Ta3Mo3C2N (P3)

This crystal was modelled from TaNbN (P31m; itself made from Ta2N by substitution) by replacing 66.7% of the N by C in an ordered pattern, then replacing Nb by Mo.

Structure relaxed by r2SCAN in the program VASP. Relaxed separately: the machine-learned potential SevenNet-l3i5.

Computing times, on virtual CPUs of a shared server
Method | k-points | One run
r2SCAN (VASP) | 6×6×6 | not given
r2SCAN (GPAW) | 6×6×6 | 6.8 min on 4 CPUs
SevenNet-l3i5 | n/a | under 1 s on 1 CPU
One run is the wall time to compute the 9-atom cell from scratch, at fixed geometry with those k-points, plus any analysis of its bands, orbitals and charges, which differs between methods.

The density of states is a broadened average over interpolated bands, and can be 20% or more from the value at the Fermi level itself. The formation energy's elemental references include diamond-cubic C.

Property | r2SCAN | SevenNet-l3i5
Formation energy (eV/atom) | −0.528 | −0.437
Volume per atom (Å³) | 13.00 | 13.18
Bulk modulus (GPa) | n/a | 248
Density of states at E_F (states/eV per atom) | 0.41 | n/a

It has no band gap in r2SCAN, and the states at the Fermi level are mainly Mo d and Ta d.

At 0 K, SevenNet-l3i5 finds no imaginary vibration in a supercell of 72 atoms.

The crystal is trigonal (P3). Its primitive cell in POSCAR format:
Ta3Mo3C2N
1.0
2.6343 -4.5627 0
-5.2685 0 0
0 0 -4.8682
C N Mo Ta
2 1 3 3
Direct
0.6667 0.3333 0.4873
0 0 0.0183
0.3333 0.6667 0.494
0.3315 0.3337 0.2482
0.6663 0.9978 0.2482
0.0022 0.6685 0.2482
0.6663 0.6657 0.752
0.3343 0.0006 0.752
0.9994 0.3337 0.752